Relaxed structures: WS2

Biaxial strain was applied to WS2 in the (0001) plane. Positive strain is tensile. The atoms and the rest of the lattice relaxed, so that the only stress is the imposed one.

WS2 (P63/mmc), -2.4% biaxial strain in the (0001) plane, relaxed in PBE+D3(BJ) (VASP):
{"group": "P6_3/mmc", "cell": {"a": 3.078, "c": 12.229}, "sites": [["S", "4f", "1/3", "2/3", 0.6189], ["W", "2c", "1/3", "2/3", 0.25]]}

WS2 (P63/mmc), -1.2% biaxial strain in the (0001) plane, relaxed in PBE+D3(BJ) (VASP):
{"group": "P6_3/mmc", "cell": {"a": 3.116, "c": 12.18}, "sites": [["S", "4f", "1/3", "2/3", 0.6196], ["W", "2c", "1/3", "2/3", 0.25]]}

WS2 (P63/mmc), +2.4% biaxial strain in the (0001) plane, other dimensions held, relaxed in PBE+D3(BJ) (VASP):
{"group": "P6_3/mmc", "cell": {"a": 3.229, "c": 12.13}, "sites": [["S", "4f", "1/3", "2/3", 0.6223], ["W", "2c", "1/3", "2/3", 0.25]]}
